Relaxed structures: WAlN2

The amount of Co in WAlN2 was varied, by putting it in place of one Al atom in cells of 36 and 16 atoms. In each cell the atoms and the lattice relaxed.

WAlN2 (P3m1), relaxed in PBE (CP2K):
{"group": "P3m1", "cell": {"a": 2.99, "c": 5.788}, "sites": [["Al", "1b", "1/3", "2/3", 0.3741], ["N", "1b", "1/3", "2/3", 0.0481], ["N", "1c", "2/3", "1/3", 0.4885], ["W", "1c", "2/3", "1/3", 0.8394]]}

Co substituting for Al in WAlN2 (P3m1), 11.1% Co, relaxed in PBEsol (VASP):
{"group": "R3m", "cell": {"a": 8.934, "c": 17.163}, "sites": [["Al", "3a", 0, 0, 0.348], ["Al", "3a", 0, 0, 0.6824], ["Al", "18c", 0.0003, 0.3328, 0.0111], ["Co", "3a", 0, 0, 0.021], ["N", "3a", 0, 0, 0.2389], ["N", "3a", 0, 0, 0.5742], ["N", "3a", 0, 0, 0.9131], ["N", "9b", 0.2203, 0.4406, 0.7211], ["N", "9b", 0.2209, 0.4418, 0.3838], ["N", "9b", 0.2213, 0.4425, 0.0499], ["N", "18c", 0.0005, 0.3364, 0.2356], ["W", "9b", 0.2144, 0.1072, 0.8359], ["W", "9b", 0.2162, 0.1081, 0.5009], ["W", "9b", 0.2176, 0.1088, 0.1673]]}

Co substituting for Al in WAlN2 (P3m1), 11.1% Co, relaxed in PBE (CP2K):
{"group": "R3m", "cell": {"a": 8.994, "c": 17.213}, "sites": [["Al", "3a", 0, 0, 0.3484], ["Al", "3a", 0, 0, 0.6832], ["Al", "18c", 0.0001, 0.3339, 0.6781], ["Co", "3a", 0, 0, 0.0217], ["N", "3a", 0, 0, 0.2388], ["N", "3a", 0, 0, 0.5746], ["N", "3a", 0, 0, 0.9126], ["N", "9b", 0.2194, 0.4388, 0.7213], ["N", "9b", 0.2208, 0.4417, 0.3838], ["N", "9b", 0.2213, 0.4425, 0.0499], ["N", "18c", 0.0003, 0.336, 0.2354], ["W", "9b", 0.2148, 0.1074, 0.8361], ["W", "9b", 0.2151, 0.1075, 0.5011], ["W", "9b", 0.2175, 0.1087, 0.1674]]}

Co substituting for Al in WAlN2 (P3m1), 25% Co, relaxed in PBEsol (VASP):
{"group": "P3m1", "cell": {"a": 5.98, "c": 5.65}, "sites": [["Al", "3d", 0.0006, 0.5003, 0.3682], ["Co", "1a", 0, 0, 0.3984], ["N", "1a", 0, 0, 0.0635], ["N", "1b", "1/3", "2/3", 0.4819], ["N", "3d", 0.3384, 0.1692, 0.4925], ["N", "3d", 0.5028, 0.0056, 0.04], ["W", "1b", "1/3", "2/3", 0.8358], ["W", "3d", 0.3224, 0.1612, 0.8394]]}

Co substituting for Al in WAlN2 (P3m1), 25% Co, relaxed in r2SCAN (VASP):
{"group": "P3m1", "cell": {"a": 5.999, "c": 5.658}, "sites": [["Al", "3d", 0.3342, 0.1671, 0.6312], ["Co", "1b", "1/3", "2/3", 0.6002], ["N", "1b", "1/3", "2/3", 0.9367], ["N", "1c", "2/3", "1/3", 0.5205], ["N", "3d", 0.1633, 0.3265, 0.5093], ["N", "3d", 0.3284, 0.1642, 0.9581], ["W", "1c", "2/3", "1/3", 0.164], ["W", "3d", 0.1721, 0.3442, 0.1609]]}

Co substituting for Al in WAlN2 (P3m1), 25% Co, relaxed in PBE (CP2K):
{"group": "P3m1", "cell": {"a": 6.024, "c": 5.669}, "sites": [["Al", "3d", 0.3341, 0.167, 0.6311], ["Co", "1b", "1/3", "2/3", 0.6005], ["N", "1b", "1/3", "2/3", 0.9397], ["N", "1c", "2/3", "1/3", 0.5184], ["N", "3d", 0.1631, 0.3263, 0.5069], ["N", "3d", 0.328, 0.164, 0.9605], ["W", "1c", "2/3", "1/3", 0.1636], ["W", "3d", 0.1721, 0.3442, 0.1608]]}
